Relaxed structures from a DFT study of interstitial Mo in Al2O3 (R-3c)

They can include metastable forms and reference structures, such as a clean host or a free molecule. Learned potentials proposed many of the starting structures, and made any amorphous part.

A periodic cell (Al32MoO48, charge +4, atomic moments summing to 1.9 μB), relaxed in r2SCAN:
81
Lattice="-4.7595 -8.2436 0 -9.5189 0 0 -4.7595 -2.7479 -8.6638" pbc="T T T"
Al -9.527 -8.268 -8.439
Al -11.934 -4.114 -8.441
Al -7.128 -4.107 -8.441
Al -14.292 -8.246 -8.193
O -8.749 -6.761 -7.672
O -11.018 -5.539 -7.671
O -8.822 -4.178 -7.678
O -8.61 -9.609 -7.571
O -11.157 -8.345 -7.555
O -6.245 -5.482 -7.559
O -13.553 -4.241 -7.573
O -11.19 -2.661 -7.559
O -6.431 -2.639 -7.57
O -13.341 -9.611 -7.527
O -15.949 -8.383 -7.529
O -13.581 -6.74 -7.53
Al -11.941 -6.883 -6.778
Al -7.123 -6.89 -6.774
Al -4.77 -2.75 -6.768
Al -9.532 -2.717 -6.776
Al -9.523 -5.484 -6.717
Al -16.686 -9.614 -6.255
Al -11.91 -9.633 -6.254
Al -14.277 -5.489 -6.255
O -10.341 -6.867 -5.463
O -7.9 -5.533 -5.475
O -10.341 -4.085 -5.47
O -10.29 -9.775 -5.41
O -15.02 -9.745 -5.413
O -12.617 -8.125 -5.406
O -7.889 -8.091 -5.383
O -15.219 -6.865 -5.411
O -12.593 -5.632 -5.381
O -5.446 -4.015 -5.414
O -8.115 -2.783 -5.384
O -12.861 -2.7 -5.411
Al -9.521 -8.398 -4.592
Al -14.287 -8.244 -4.578
Al -12.047 -4.054 -4.597
Al -7.026 -4.047 -4.609
Mo -9.53 -5.496 -4.331
Al -7.014 -6.94 -4.063
Al -4.775 -2.75 -4.08
Al -9.541 -2.597 -4.067
Al -12.036 -6.947 -4.049
O -10.946 -8.211 -3.274
O -6.469 -5.363 -3.276
O -11.173 -2.904 -3.275
O -6.445 -2.87 -3.253
O -6.201 -8.294 -3.247
O -13.617 -6.979 -3.244
O -8.721 -6.91 -3.189
O -11.161 -5.462 -3.183
O -8.721 -4.127 -3.196
O -3.842 -4.13 -3.248
O -8.772 -1.22 -3.248
O -4.042 -1.25 -3.245
Al -4.785 -5.505 -2.403
Al -7.153 -1.361 -2.405
Al -2.376 -1.381 -2.403
Al -9.53 -8.278 -1.882
Al -14.292 -8.245 -1.89
Al -9.539 -5.511 -1.94
Al -11.94 -4.105 -1.885
Al -7.122 -4.112 -1.879
O -12.631 -8.356 -1.088
O -7.872 -8.334 -1.099
O -5.509 -6.754 -1.086
O -12.817 -5.513 -1.099
O -5.481 -4.254 -1.128
O -7.906 -2.649 -1.103
O -3.113 -2.611 -1.129
O -10.452 -1.385 -1.087
O -5.721 -1.384 -1.131
O -10.241 -6.817 -0.98
O -8.044 -5.456 -0.987
O -10.314 -4.234 -0.986
Al -4.77 -2.749 -0.465
Al -11.935 -6.887 -0.217
Al -7.128 -6.881 -0.217
Al -9.535 -2.727 -0.219

A periodic cell (Al32MoO48, charge +2, atomic moments summing to 1.8 μB), relaxed in r2SCAN:
81
Lattice="-4.7595 -8.2436 0 -9.5189 0 0 -4.7595 -2.7479 -8.6638" pbc="T T T"
Al -9.535 -8.264 -8.432
Al -11.924 -4.111 -8.431
Al -7.133 -4.117 -8.432
Al -14.289 -8.243 -8.257
O -13.355 -9.618 -7.555
O -8.613 -9.613 -7.576
O -15.947 -8.367 -7.553
O -11.178 -8.359 -7.576
O -8.768 -6.761 -7.637
O -13.567 -6.746 -7.553
O -11.009 -5.525 -7.635
O -6.228 -5.492 -7.576
O -13.555 -4.234 -7.575
O -8.815 -4.201 -7.636
O -11.188 -2.638 -7.575
O -6.425 -2.642 -7.577
Al -4.772 -2.749 -6.751
Al -11.929 -6.89 -6.747
Al -7.124 -6.879 -6.748
Al -9.537 -2.72 -6.749
Al -9.53 -5.494 -6.616
Al -16.681 -9.612 -6.254
Al -11.91 -9.629 -6.255
Al -14.28 -5.49 -6.254
O -10.278 -9.766 -5.413
O -15.023 -9.709 -5.415
O -12.656 -8.147 -5.415
O -7.881 -8.112 -5.411
O -10.471 -6.988 -5.442
O -15.193 -6.877 -5.414
O -12.62 -5.62 -5.41
O -7.77 -5.567 -5.446
O -5.463 -4.011 -5.413
O -10.351 -3.936 -5.445
O -8.091 -2.758 -5.414
O -12.853 -2.716 -5.413
Al -9.517 -8.355 -4.576
Al -14.291 -8.245 -4.569
Al -12.012 -4.08 -4.577
Al -7.065 -4.053 -4.576
Mo -9.531 -5.497 -4.33
Al -11.995 -6.94 -4.081
Al -7.048 -6.912 -4.081
Al -4.771 -2.75 -4.088
Al -9.546 -2.638 -4.083
O -6.209 -8.277 -3.245
O -10.971 -8.237 -3.245
O -8.712 -7.053 -3.211
O -13.598 -6.983 -3.245
O -11.284 -5.432 -3.206
O -6.441 -5.374 -3.246
O -3.866 -4.117 -3.243
O -8.59 -4.006 -3.218
O -11.181 -2.882 -3.246
O -6.405 -2.847 -3.243
O -4.039 -1.284 -3.242
O -8.785 -1.229 -3.245
Al -4.781 -5.504 -2.405
Al -7.153 -1.366 -2.403
Al -2.381 -1.381 -2.403
Al -9.537 -5.507 -2.049
Al -9.526 -8.275 -1.909
Al -14.29 -8.245 -1.907
Al -11.936 -4.116 -1.909
Al -7.134 -4.106 -1.911
O -12.637 -8.353 -1.081
O -7.875 -8.357 -1.083
O -5.508 -6.761 -1.082
O -12.835 -5.503 -1.083
O -5.495 -4.249 -1.105
O -7.886 -2.637 -1.083
O -3.115 -2.628 -1.105
O -10.449 -1.382 -1.082
O -5.707 -1.377 -1.103
O -10.248 -6.795 -1.021
O -8.057 -5.471 -1.025
O -10.291 -4.236 -1.023
Al -4.772 -2.752 -0.404
Al -11.93 -6.878 -0.225
Al -7.139 -6.884 -0.228
Al -9.527 -2.732 -0.226

A periodic cell (Al32MoO48), relaxed in r2SCAN:
81
Lattice="-4.7595 -8.2436 0 -9.5189 0 0 -4.7595 -2.7479 -8.6638" pbc="T T T"
Al -9.528 -8.259 -8.432
Al -11.908 -4.107 -8.433
Al -7.122 -4.125 -8.431
Al -14.278 -8.247 -8.298
O -13.353 -9.627 -7.568
O -8.606 -9.616 -7.578
O -15.936 -8.356 -7.569
O -11.181 -8.374 -7.6
O -13.548 -6.752 -7.57
O -8.766 -6.761 -7.63
O -10.997 -5.518 -7.635
O -6.197 -5.498 -7.597
O -13.543 -4.228 -7.576
O -8.8 -4.214 -7.628
O -11.179 -2.618 -7.6
O -6.41 -2.647 -7.576
Al -11.916 -6.898 -6.736
Al -7.113 -6.872 -6.733
Al -9.533 -2.728 -6.733
Al -4.759 -2.749 -6.733
Al -9.533 -5.501 -6.553
Al -16.664 -9.621 -6.248
Al -11.895 -9.626 -6.246
Al -14.278 -5.492 -6.246
O -10.52 -7.049 -5.499
O -7.662 -5.599 -5.479
O -10.371 -3.856 -5.495
O -10.253 -9.753 -5.415
O -15.011 -9.689 -5.42
O -12.662 -8.163 -5.421
O -7.861 -8.132 -5.428
O -15.154 -6.893 -5.419
O -12.626 -5.62 -5.426
O -5.468 -4.006 -5.414
O -8.071 -2.751 -5.423
O -12.838 -2.734 -5.415
Al -9.501 -8.283 -4.575
Al -14.275 -8.249 -4.564
Al -11.945 -4.115 -4.573
Al -7.111 -4.092 -4.571
Mo -9.516 -5.497 -4.33
Al -11.926 -6.901 -4.09
Al -7.09 -6.879 -4.09
Al -9.533 -2.711 -4.088
Al -4.761 -2.747 -4.099
O -6.198 -8.262 -3.248
O -10.967 -8.244 -3.241
O -8.666 -7.146 -3.176
O -13.569 -6.988 -3.248
O -11.374 -5.397 -3.179
O -6.411 -5.375 -3.235
O -3.882 -4.103 -3.243
O -8.513 -3.942 -3.167
O -11.175 -2.864 -3.238
O -6.373 -2.831 -3.242
O -4.025 -1.309 -3.243
O -8.783 -1.241 -3.249
Al -4.76 -5.503 -2.416
Al -7.141 -1.369 -2.417
Al -2.373 -1.374 -2.416
Al -9.515 -5.489 -2.107
Al -9.503 -8.267 -1.931
Al -14.278 -8.245 -1.93
Al -11.928 -4.121 -1.93
Al -7.123 -4.097 -1.926
O -7.858 -8.376 -1.063
O -12.628 -8.348 -1.087
O -5.495 -6.767 -1.087
O -12.841 -5.496 -1.065
O -5.491 -4.242 -1.093
O -7.857 -2.62 -1.064
O -3.101 -2.638 -1.094
O -10.432 -1.379 -1.086
O -5.684 -1.367 -1.095
O -10.238 -6.781 -1.035
O -8.044 -5.477 -1.029
O -10.274 -4.231 -1.031
Al -4.759 -2.748 -0.363
Al -11.916 -6.87 -0.232
Al -7.13 -6.888 -0.231
Al -9.509 -2.734 -0.23

A periodic cell (Al32MoO48, charge -2, atomic moments summing to 1.7 μB), relaxed in r2SCAN:
81
Lattice="-4.7595 -8.2436 0 -9.5189 0 0 -4.7595 -2.7479 -8.6638" pbc="T T T"
Al -11.9 -4.085 -8.416
Al -7.131 -4.132 -8.424
Al -14.258 -8.25 -8.291
Al -9.614 -8.153 -8.201
O -8.504 -6.63 -7.857
O -11.39 -8.513 -7.73
O -10.999 -5.491 -7.688
O -13.432 -9.689 -7.561
O -8.625 -9.587 -7.553
O -15.915 -8.356 -7.568
O -6.173 -5.472 -7.564
O -13.535 -4.218 -7.564
O -8.804 -4.211 -7.601
O -6.415 -2.694 -7.57
O -11.199 -2.613 -7.563
O -13.547 -6.743 -7.53
Al -11.849 -6.894 -6.696
Al -7.055 -6.873 -6.724
Al -9.486 -5.632 -6.655
Al -9.555 -2.774 -6.696
Al -4.775 -2.754 -6.731
O -10.07 -7.399 -6.463
Al -11.945 -9.662 -6.321
Al -16.625 -9.633 -6.235
Al -14.262 -5.483 -6.233
O -10.308 -9.789 -5.431
O -14.976 -9.641 -5.406
O -12.59 -8.158 -5.417
O -7.762 -8.156 -5.435
O -15.146 -6.864 -5.399
O -12.658 -5.582 -5.429
O -7.742 -5.641 -5.426
O -5.485 -4.009 -5.401
O -10.371 -3.757 -5.372
O -8.065 -2.77 -5.402
O -12.858 -2.717 -5.401
Al -9.575 -8.2 -4.912
Al -14.242 -8.211 -4.552
Al -11.963 -4.121 -4.561
Al -7.107 -4.108 -4.548
Mo -9.672 -5.817 -4.383
Al -9.558 -2.695 -4.075
Al -4.775 -2.689 -4.08
Al -11.851 -6.967 -3.982
Al -7.132 -6.906 -4.025
O -4.039 -1.213 -3.273
O -6.185 -8.266 -3.238
O -13.558 -6.991 -3.236
O -6.387 -5.353 -3.228
O -11.367 -5.327 -3.162
O -3.904 -4.068 -3.223
O -8.557 -4.025 -3.193
O -11.186 -2.823 -3.21
O -6.398 -2.847 -3.216
O -8.798 -1.258 -3.223
O -11.108 -8.308 -3.035
O -8.436 -6.911 -2.772
Al -4.749 -5.506 -2.351
Al -2.402 -1.347 -2.414
Al -7.186 -1.417 -2.347
Al -9.473 -5.463 -2.119
Al -9.541 -8.214 -2.015
Al -14.289 -8.245 -1.907
Al -11.926 -4.101 -1.912
Al -7.124 -4.111 -1.907
O -3.098 -2.59 -1.155
O -5.522 -6.778 -1.115
O -12.842 -5.499 -1.091
O -7.879 -2.625 -1.065
O -10.426 -1.38 -1.063
O -5.681 -1.357 -1.071
O -12.682 -8.352 -1.002
O -7.877 -8.428 -1.024
O -10.266 -6.74 -1.022
O -10.279 -4.199 -1.025
O -5.502 -4.239 -1.049
O -8.081 -5.372 -0.95
Al -4.731 -2.718 -0.408
Al -7.178 -6.907 -0.33
Al -11.944 -6.833 -0.228
Al -9.511 -2.732 -0.201

A periodic cell (Al32MoO48, charge -4), relaxed in r2SCAN:
81
Lattice="-4.7595 -8.2436 0 -9.5189 0 0 -4.7595 -2.7479 -8.6638" pbc="T T T"
Al -7.132 -4.146 -8.398
Al -14.312 -8.283 -8.232
Al -9.626 -8.108 -8.158
Al -11.788 -4.054 -8.238
O -11.056 -5.805 -7.915
O -8.567 -6.593 -7.764
O -16.01 -10.553 -7.713
O -11.407 -8.551 -7.741
O -13.519 -4.21 -7.552
O -8.784 -4.217 -7.628
O -6.408 -2.702 -7.55
O -13.439 -9.702 -7.513
O -8.688 -9.547 -7.538
O -15.957 -8.224 -7.505
O -13.577 -6.77 -7.543
O -6.172 -5.445 -7.511
Al -11.926 -7.003 -6.778
Al -7.142 -6.781 -6.669
Al -9.6 -2.818 -6.704
Al -4.759 -2.73 -6.697
Al -9.756 -5.564 -6.564
O -10.939 -4.061 -6.59
O -10.152 -7.432 -6.446
Al -11.926 -9.69 -6.29
Al -16.673 -9.545 -6.278
Al -14.297 -5.498 -6.217
O -15.033 -9.766 -5.396
O -10.265 -9.75 -5.389
O -12.598 -8.191 -5.433
O -7.843 -8.098 -5.371
O -15.143 -6.904 -5.367
O -12.711 -5.68 -5.448
O -5.441 -3.993 -5.375
O -8.028 -2.759 -5.392
O -12.799 -2.709 -5.409
O -7.671 -5.591 -5.308
Al -11.676 -4.22 -5.012
Al -9.669 -8.011 -4.854
Al -14.219 -8.285 -4.548
Al -7.072 -4.055 -4.505
Mo -9.643 -5.449 -4.266
Al -4.656 -2.714 -4.052
Al -7.085 -6.875 -4.027
Al -11.81 -6.802 -3.973
Al -9.588 -2.839 -4.014
O -6.178 -8.259 -3.23
O -13.521 -6.997 -3.236
O -6.351 -5.378 -3.19
O -3.837 -4.119 -3.199
O -6.314 -2.826 -3.189
O -8.785 -1.276 -3.241
O -3.996 -1.257 -3.192
O -11.01 -8.291 -3.122
O -8.425 -4.003 -3.121
O -11.117 -2.761 -3.056
O -8.607 -6.96 -2.988
O -11.248 -5.533 -2.796
Al -2.376 -1.336 -2.37
Al -4.715 -5.507 -2.337
Al -7.156 -1.39 -2.332
Al -9.524 -8.254 -1.979
Al -9.538 -5.484 -2.024
Al -11.91 -4.068 -1.98
Al -14.267 -8.253 -1.915
Al -7.091 -4.111 -1.866
O -7.868 -8.386 -1.053
O -12.654 -8.335 -1.064
O -5.514 -6.81 -1.122
O -5.453 -4.279 -1.09
O -7.886 -2.611 -1.09
O -3.081 -2.589 -1.096
O -12.872 -5.452 -1.024
O -8.059 -5.448 -0.987
O -10.258 -4.185 -0.957
O -10.412 -1.341 -1.005
O -5.671 -1.343 -1.019
O -10.196 -6.774 -0.949
Al -4.721 -2.757 -0.362
Al -7.147 -6.928 -0.316
Al -11.976 -6.795 -0.295
Al -9.473 -2.713 -0.194

A periodic cell (Al32MoO48, charge +6), relaxed in r2SCAN:
81
Lattice="-4.7595 -8.2436 0 -9.5189 0 0 -4.7595 -2.7479 -8.6638" pbc="T T T"
Al -9.51 -8.279 -8.443
Al -11.932 -4.114 -8.442
Al -7.113 -4.098 -8.443
Al -14.278 -8.244 -8.152
O -8.721 -6.769 -7.684
O -11.022 -5.553 -7.682
O -8.815 -4.169 -7.682
O -8.591 -9.609 -7.571
O -13.544 -4.244 -7.572
O -6.421 -2.636 -7.572
O -13.312 -9.6 -7.528
O -15.934 -8.402 -7.528
O -11.132 -8.336 -7.547
O -13.588 -6.731 -7.527
O -6.252 -5.472 -7.546
O -11.172 -2.679 -7.547
Al -11.955 -6.888 -6.809
Al -7.096 -6.91 -6.808
Al -9.52 -5.498 -6.791
Al -9.505 -2.691 -6.81
Al -4.758 -2.749 -6.78
Al -16.675 -9.617 -6.261
Al -11.89 -9.635 -6.261
Al -14.268 -5.482 -6.26
O -7.996 -5.478 -5.452
O -15.008 -9.764 -5.42
O -10.285 -9.789 -5.41
O -12.598 -8.121 -5.419
O -7.878 -8.057 -5.37
O -15.227 -6.852 -5.419
O -10.261 -6.828 -5.449
O -12.555 -5.639 -5.37
O -10.3 -4.19 -5.448
O -5.417 -4.016 -5.409
O -8.122 -2.798 -5.372
O -12.852 -2.685 -5.41
Al -9.503 -8.439 -4.609
Al -14.278 -8.245 -4.592
Al -12.074 -4.04 -4.61
Al -6.978 -4.011 -4.609
Mo -9.517 -5.497 -4.328
Al -12.058 -6.982 -4.052
Al -6.962 -6.956 -4.053
Al -4.758 -2.749 -4.071
Al -9.534 -2.555 -4.053
O -6.185 -8.309 -3.253
O -10.915 -8.198 -3.292
O -13.621 -6.979 -3.254
O -6.482 -5.357 -3.293
O -11.159 -2.936 -3.294
O -8.751 -1.205 -3.253
O -8.737 -6.806 -3.214
O -11.041 -5.517 -3.211
O -8.775 -4.164 -3.214
O -3.81 -4.143 -3.244
O -6.438 -2.873 -3.244
O -4.028 -1.231 -3.243
Al -4.769 -5.513 -2.403
Al -7.147 -1.36 -2.402
Al -2.361 -1.377 -2.402
Al -9.533 -8.303 -1.854
Al -14.279 -8.245 -1.883
Al -9.522 -5.499 -1.875
Al -11.941 -4.085 -1.856
Al -7.083 -4.106 -1.854
O -12.617 -8.359 -1.091
O -7.866 -8.316 -1.115
O -5.494 -6.751 -1.091
O -12.786 -5.522 -1.116
O -5.45 -4.264 -1.136
O -7.906 -2.659 -1.116
O -3.103 -2.593 -1.136
O -10.446 -1.385 -1.092
O -5.725 -1.395 -1.135
O -10.223 -6.827 -0.98
O -8.018 -5.443 -0.982
O -10.317 -4.225 -0.98
Al -4.759 -2.751 -0.512
Al -11.925 -6.896 -0.22
Al -7.106 -6.88 -0.221
Al -9.528 -2.716 -0.22

A periodic cell (Al32MoO48, charge -3, atomic moments summing to 0.8 μB), relaxed in r2SCAN:
81
Lattice="-4.7595 -8.2436 0 -9.5189 0 0 -4.7595 -2.7479 -8.6638" pbc="T T T"
Al -11.9 -4.102 -8.411
Al -14.274 -8.245 -8.254
Al -9.656 -8.215 -8.265
Al -7.125 -4.146 -8.347
O -8.5 -6.67 -7.851
O -11.446 -8.611 -7.849
O -11.013 -5.516 -7.666
O -13.48 -9.712 -7.571
O -8.629 -9.616 -7.58
O -15.928 -8.363 -7.565
O -6.148 -5.489 -7.57
O -8.842 -4.27 -7.581
O -13.522 -4.224 -7.55
O -13.553 -6.735 -7.518
O -6.384 -2.773 -7.475
O -11.208 -2.64 -7.542
Al -11.875 -6.937 -6.74
Al -7.049 -6.863 -6.704
Al -9.55 -2.816 -6.702
Al -4.759 -2.754 -6.701
O -10.127 -7.512 -6.592
Al -9.501 -5.758 -6.604
Al -11.93 -9.688 -6.396
Al -16.619 -9.634 -6.245
Al -14.252 -5.475 -6.217
O -12.581 -8.161 -5.458
O -7.766 -8.161 -5.484
O -7.725 -5.516 -5.55
O -14.985 -9.658 -5.397
O -10.273 -9.735 -5.409
O -15.149 -6.853 -5.418
O -12.643 -5.582 -5.418
O -5.442 -3.994 -5.366
O -10.341 -3.827 -5.356
O -12.831 -2.708 -5.39
O -8.068 -2.747 -5.414
Al -9.568 -8.037 -4.98
Al -14.25 -8.182 -4.573
Al -7.093 -4.089 -4.578
Al -11.962 -4.116 -4.547
Mo -9.56 -5.665 -4.33
Al -9.553 -2.667 -4.087
Al -4.76 -2.634 -4.068
Al -11.778 -6.902 -4.019
Al -7.309 -6.904 -3.948
O -13.532 -6.975 -3.27
O -6.207 -8.258 -3.248
O -11.345 -5.304 -3.155
O -6.41 -5.335 -3.237
O -3.898 -4.059 -3.226
O -8.547 -3.969 -3.221
O -11.176 -2.822 -3.215
O -6.389 -2.812 -3.217
O -8.794 -1.229 -3.239
O -4.005 -1.225 -3.201
O -11.096 -8.273 -3.051
O -8.275 -6.958 -2.394
Al -4.757 -5.5 -2.393
Al -7.185 -1.38 -2.357
Al -2.379 -1.369 -2.362
Al -9.501 -5.516 -2.075
Al -9.545 -8.244 -2.005
Al -14.286 -8.244 -1.934
Al -11.933 -4.112 -1.9
Al -7.133 -4.062 -1.935
O -5.534 -6.779 -1.168
O -12.86 -5.521 -1.109
O -5.509 -4.232 -1.059
O -7.883 -2.595 -1.073
O -3.083 -2.634 -1.132
O -10.401 -1.385 -1.071
O -5.69 -1.364 -1.059
O -12.681 -8.349 -1.014
O -10.294 -6.76 -0.987
O -10.308 -4.204 -1.015
O -8.13 -5.219 -0.921
O -3.103 -0.3 -0.917
Al -7.289 -6.855 -0.602
Al -4.714 -2.723 -0.374
Al -11.963 -6.841 -0.22
Al -9.513 -2.736 -0.204

A periodic cell (Al32MoO48, charge -1, atomic moments summing to 0.9 μB), relaxed in r2SCAN:
81
Lattice="-4.7595 -8.2436 0 -9.5189 0 0 -4.7595 -2.7479 -8.6638" pbc="T T T"
Al -11.896 -4.094 -8.412
Al -7.132 -4.137 -8.426
Al -14.256 -8.271 -8.274
Al -9.614 -8.168 -8.212
O -8.495 -6.651 -7.853
O -11.404 -8.514 -7.741
O -10.983 -5.492 -7.663
O -6.165 -5.47 -7.559
O -13.529 -4.221 -7.558
O -8.801 -4.234 -7.591
O -6.422 -2.693 -7.573
O -13.436 -9.705 -7.546
O -8.623 -9.591 -7.549
O -15.913 -8.369 -7.548
O -13.543 -6.753 -7.542
O -11.202 -2.627 -7.549
Al -11.864 -6.925 -6.753
Al -7.042 -6.869 -6.732
Al -9.563 -2.799 -6.695
Al -4.776 -2.749 -6.726
Al -9.458 -5.694 -6.639
O -10.097 -7.405 -6.472
Al -11.949 -9.668 -6.309
Al -16.647 -9.615 -6.224
Al -14.239 -5.481 -6.23
O -10.307 -9.765 -5.426
O -14.992 -9.691 -5.388
O -12.583 -8.15 -5.421
O -7.796 -8.122 -5.412
O -15.137 -6.872 -5.401
O -12.612 -5.599 -5.419
O -7.736 -5.622 -5.417
O -5.468 -4.006 -5.398
O -10.367 -3.88 -5.364
O -8.079 -2.782 -5.393
O -12.855 -2.709 -5.395
Al -9.624 -8.119 -4.885
Al -14.227 -8.228 -4.553
Al -12.003 -4.092 -4.532
Al -7.084 -4.096 -4.544
Mo -9.638 -5.633 -4.341
Al -7.084 -6.899 -4.056
Al -9.552 -2.695 -4.062
Al -4.778 -2.665 -4.079
Al -11.857 -6.91 -3.996
O -4.034 -1.21 -3.271
O -6.184 -8.256 -3.237
O -13.551 -6.986 -3.237
O -6.395 -5.366 -3.22
O -3.909 -4.062 -3.218
O -8.556 -4.022 -3.173
O -11.185 -2.827 -3.216
O -6.398 -2.845 -3.219
O -8.787 -1.251 -3.227
O -11.05 -8.294 -3.115
O -11.367 -5.317 -3.133
O -8.589 -6.929 -2.999
Al -7.165 -1.395 -2.363
Al -2.398 -1.343 -2.424
Al -4.748 -5.508 -2.343
Al -9.516 -5.458 -2.08
Al -9.538 -8.237 -2.002
Al -14.281 -8.242 -1.906
Al -11.937 -4.091 -1.886
Al -7.126 -4.116 -1.899
O -7.886 -8.386 -1.069
O -5.51 -6.781 -1.105
O -12.84 -5.501 -1.083
O -7.872 -2.628 -1.06
O -3.101 -2.574 -1.146
O -10.431 -1.375 -1.066
O -5.682 -1.356 -1.079
O -12.658 -8.355 -1.026
O -10.268 -6.759 -1.028
O -8.083 -5.439 -0.996
O -10.286 -4.201 -1.003
O -5.503 -4.24 -1.043
Al -4.737 -2.717 -0.396
Al -7.159 -6.925 -0.309
Al -11.946 -6.843 -0.219
Al -9.509 -2.725 -0.201

A periodic cell (Al32MoO48, charge +1, atomic moments summing to 0.9 μB), relaxed in r2SCAN:
81
Lattice="-4.7595 -8.2436 0 -9.5189 0 0 -4.7595 -2.7479 -8.6638" pbc="T T T"
Al -9.537 -8.257 -8.429
Al -11.921 -4.11 -8.429
Al -7.132 -4.12 -8.433
Al -14.291 -8.239 -8.276
O -13.358 -9.616 -7.564
O -8.616 -9.612 -7.575
O -15.95 -8.359 -7.56
O -11.182 -8.364 -7.584
O -8.779 -6.752 -7.627
O -13.56 -6.748 -7.56
O -11.003 -5.517 -7.625
O -6.218 -5.495 -7.588
O -13.554 -4.232 -7.576
O -8.811 -4.196 -7.635
O -11.192 -2.626 -7.585
O -6.422 -2.642 -7.579
Al -11.922 -6.891 -6.736
Al -7.125 -6.873 -6.739
Al -9.542 -2.712 -6.745
Al -4.771 -2.75 -6.743
Al -9.525 -5.467 -6.577
Al -11.908 -9.623 -6.253
Al -14.281 -5.493 -6.25
Al -16.681 -9.612 -6.248
O -10.501 -7.026 -5.452
O -7.725 -5.581 -5.474
O -10.364 -3.877 -5.476
O -10.273 -9.764 -5.412
O -15.024 -9.689 -5.418
O -12.664 -8.153 -5.415
O -7.885 -8.12 -5.414
O -15.183 -6.879 -5.415
O -12.623 -5.62 -5.416
O -5.471 -4.011 -5.415
O -12.852 -2.726 -5.414
O -8.084 -2.749 -5.424
Al -9.522 -8.334 -4.559
Al -14.291 -8.238 -4.566
Al -11.976 -4.1 -4.577
Al -7.094 -4.066 -4.58
Mo -9.531 -5.497 -4.327
Al -11.968 -6.929 -4.078
Al -7.086 -6.895 -4.081
Al -4.77 -2.757 -4.092
Al -9.541 -2.66 -4.099
O -6.21 -8.269 -3.244
O -10.978 -8.246 -3.234
O -8.698 -7.118 -3.181
O -13.59 -6.984 -3.242
O -11.337 -5.414 -3.183
O -6.439 -5.375 -3.241
O -3.879 -4.115 -3.243
O -8.561 -3.968 -3.207
O -11.177 -2.875 -3.244
O -6.398 -2.842 -3.244
O -4.038 -1.305 -3.24
O -8.789 -1.231 -3.246
Al -4.781 -5.502 -2.408
Al -7.154 -1.372 -2.405
Al -2.38 -1.382 -2.41
Al -9.537 -5.528 -2.083
Al -9.52 -8.283 -1.913
Al -14.291 -8.245 -1.915
Al -11.936 -4.121 -1.919
Al -7.14 -4.104 -1.923
O -12.64 -8.353 -1.079
O -7.87 -8.369 -1.073
O -5.508 -6.763 -1.082
O -12.844 -5.499 -1.07
O -5.502 -4.247 -1.098
O -7.88 -2.631 -1.075
O -3.112 -2.636 -1.098
O -10.446 -1.383 -1.083
O -5.704 -1.379 -1.095
O -10.251 -6.799 -1.024
O -8.06 -5.478 -1.034
O -10.283 -4.243 -1.032
Al -4.771 -2.755 -0.383
Al -11.93 -6.874 -0.225
Al -7.141 -6.885 -0.229
Al -9.525 -2.738 -0.229

A periodic cell (Al32MoO48, charge +3, atomic moments summing to 2.8 μB), relaxed in r2SCAN:
81
Lattice="-4.7595 -8.2436 0 -9.5189 0 0 -4.7595 -2.7479 -8.6638" pbc="T T T"
Al -9.532 -8.267 -8.441
Al -11.929 -4.111 -8.441
Al -7.131 -4.113 -8.442
Al -14.29 -8.244 -8.205
O -8.754 -6.763 -7.674
O -11.018 -5.538 -7.674
O -8.821 -4.189 -7.674
O -8.612 -9.609 -7.571
O -11.166 -8.357 -7.566
O -6.236 -5.483 -7.567
O -13.552 -4.237 -7.572
O -11.191 -2.649 -7.566
O -6.43 -2.644 -7.572
O -13.349 -9.619 -7.529
O -15.95 -8.373 -7.529
O -13.572 -6.742 -7.528
Al -11.926 -6.889 -6.761
Al -7.13 -6.876 -6.76
Al -9.538 -2.727 -6.761
Al -4.772 -2.75 -6.761
Al -9.532 -5.496 -6.697
Al -16.683 -9.608 -6.251
Al -11.913 -9.634 -6.251
Al -14.277 -5.49 -6.251
O -10.394 -6.922 -5.493
O -7.866 -5.534 -5.493
O -10.333 -4.041 -5.494
O -10.286 -9.773 -5.413
O -15.021 -9.738 -5.407
O -12.635 -8.135 -5.407
O -7.889 -8.093 -5.386
O -15.216 -6.866 -5.407
O -12.601 -5.624 -5.387
O -5.454 -4.015 -5.413
O -8.105 -2.777 -5.387
O -12.855 -2.706 -5.414
Al -9.531 -8.372 -4.597
Al -14.291 -8.245 -4.573
Al -12.02 -4.063 -4.597
Al -7.044 -4.059 -4.595
Mo -9.53 -5.496 -4.322
Al -12.019 -6.936 -4.062
Al -7.041 -6.932 -4.06
Al -4.771 -2.75 -4.086
Al -9.531 -2.623 -4.06
O -10.957 -8.219 -3.271
O -6.461 -5.371 -3.271
O -3.846 -4.129 -3.252
O -11.173 -2.901 -3.273
O -6.427 -2.86 -3.251
O -4.04 -1.258 -3.251
O -6.206 -8.289 -3.244
O -13.609 -6.98 -3.245
O -8.728 -6.955 -3.164
O -11.198 -5.461 -3.165
O -8.668 -4.072 -3.165
O -8.777 -1.221 -3.245
Al -4.786 -5.504 -2.407
Al -7.15 -1.361 -2.407
Al -2.379 -1.386 -2.407
Al -9.53 -5.498 -1.966
Al -9.525 -8.267 -1.898
Al -14.29 -8.245 -1.896
Al -11.932 -4.118 -1.899
Al -7.136 -4.107 -1.898
O -12.632 -8.351 -1.086
O -7.871 -8.345 -1.092
O -5.51 -6.758 -1.086
O -12.826 -5.511 -1.092
O -5.49 -4.253 -1.13
O -7.896 -2.638 -1.092
O -3.112 -2.622 -1.129
O -10.45 -1.386 -1.087
O -5.713 -1.376 -1.129
O -10.24 -6.804 -0.985
O -8.045 -5.458 -0.985
O -10.307 -4.233 -0.985
Al -4.772 -2.751 -0.453
Al -11.931 -6.882 -0.217
Al -7.133 -6.883 -0.218
Al -9.53 -2.728 -0.217
